Relaxed structures: PbTiO3

Biaxial strain was applied to PbTiO3 in the (001) plane. Positive strain is tensile. The atoms and the rest of the lattice relaxed, so that the only stress is the imposed one.

PbTiO3 (P4mm), -2% biaxial strain in the (001) plane, relaxed in PBEsol (VASP) (doubtful):
{"group": "P4mm", "cell": {"a": 3.797, "c": 4.497}, "sites": [["O", "1b", 0.5, 0.5, 0.9836], ["O", "2c", 0, 0.5, 0.4892], ["Pb", "1a", 0, 0, 0.1353], ["Ti", "1b", 0.5, 0.5, 0.593]]}
